Monoclinic Mn2FeP2O8 from first principles

The starting structure is that of Fe3P2O8 (P21/c), with the Fe on one of its sites replaced by Mn.

VASP relaxed the atoms and the lattice in PBE+U, with PBE PAW potentials (O, P, Mn_pv, Fe_pv), a 520 eV cutoff, Gaussian smearing of 0.05 eV, U = 3.9 eV on Mn d, U = 5.3 eV on Fe d and 4×5×2 k-points along the computed cell's own vectors. r2SCAN was run once at that geometry, with no U, from the same starting spins. The spins are collinear and spin–orbit coupling is left out, so no moment has an orbital part. An atom's moment is the part within a sphere round it, so the atoms' moments needn't add up to the cell's. In a test, such moments on V to Ni lay typically 0.2 to 0.4 μB from measured ordered moments. In a test, a search of spin orders like the one below ended with antiparallel spins for three in four known antiferromagnets, and with parallel ones for seven in eight ferromagnets.

Computing times, on virtual CPUs of a shared Intel Xeon server
Method | k-points | Work | Runs | Total CPU time
PBE+U (VASP) | 4×5×2 | 1 cell of 26 atoms, relaxed | 6 | 7 h
r2SCAN (VASP) | 4×5×2 | 1 cell of 26 atoms, fixed geometry | 1 | 1.7 h
A total includes any relaxation, mostly from another method's geometry, and further runs for band edges, spin states, other properties or references, whose cells and meshes can differ.

The PBE+U formation energy is against the pure elements, each relaxed by the same method but with no U on Mn or Fe. It includes the fitted corrections of Wang et al. (2021) that the Materials Project uses: −0.687 eV for each O, −1.668 eV for each Mn and −2.256 eV for each Fe. In a test on known compounds, such values lay typically 0.05 eV per atom from measured enthalpies, and over 0.18 in one case of ten. It doesn't show whether the crystal is stable against other compounds.

The crystal is monoclinic (P21/c). Its 26-atom cell in JSON:
{"lattice_angstrom": [[6.2408, 0.0, 0.0703], [0.0, 4.8993, 0.0], [-0.0541, 0.0, 10.724]], "species": ["O", "O", "O", "O", "O", "O", "O", "O", "O", "O", "O", "O", "O", "O", "O", "O", "P", "P", "P", "P", "Mn", "Mn", "Mn", "Mn", "Fe", "Fe"], "fractional": [[0.7448, 0.1798, 0.5347], [0.2552, 0.6798, 0.9653], [0.2552, 0.8202, 0.4653], [0.7448, 0.3202, 0.0347], [0.2872, 0.2531, 0.105], [0.7128, 0.7531, 0.395], [0.7128, 0.7469, 0.895], [0.2872, 0.2469, 0.605], [0.5336, 0.2812, 0.8408], [0.4664, 0.7812, 0.6592], [0.9249, 0.1672, 0.3177], [0.0751, 0.6672, 0.1823], [0.0751, 0.8328, 0.6823], [0.9249, 0.3328, 0.8177], [0.5336, 0.2188, 0.3408], [0.4664, 0.7188, 0.1592], [0.7351, 0.4323, 0.8995], [0.2649, 0.9323, 0.6005], [0.2649, 0.5677, 0.1005], [0.7351, 0.0677, 0.3995], [0.7637, 0.991, 0.7166], [0.2363, 0.491, 0.7834], [0.2363, 0.009, 0.2834], [0.7637, 0.509, 0.2166], [0.5, 0.0, 0.0], [0.5, 0.5, 0.5]]}

Spin moments in μB, in the same order of atoms:
PBE+U: −0.01 0.01 −0.01 0.01 0.03 −0.03 0.03 −0.03 0.02 −0.02 0.00 0.00 0.00 0.00 −0.02 0.02 0.00 0.00 0.00 0.00 4.65 −4.65 4.65 −4.65 3.76 −3.76
r2SCAN: −0.01 0.01 −0.01 0.01 0.06 −0.06 0.06 −0.06 0.03 −0.03 0.00 0.00 0.00 0.00 −0.03 0.03 0.00 0.00 0.00 0.00 4.58 −4.58 4.58 −4.58 3.66 −3.66

Net spin moment of the 26-atom cell: PBE+U gives 0.00 μB, r2SCAN gives 0.00 μB
Formation energy: PBE+U gives −2.473 eV/atom
Volume: PBE+U gives 12.61 Å³ per atom

In PBE+U the state given has antiparallel spins that cancel, and a gap at the computed k-points. Its spins started with sizes of 5 μB on Mn and 5 μB on Fe. The crystal was first relaxed from a start with parallel spins, and two other patterns of signs were then tried at that geometry. The lower lay 10 meV per atom of Fe or Mn below the first state, so it was relaxed in its turn and is the one given. The first had parallel spins, with a net moment of 28.00 μB for this cell. An order that wasn't tried may lie lower. The relaxation kept the symmetry of the atoms and their starting spins. Any distortions of under 0.02 Å were then averaged out.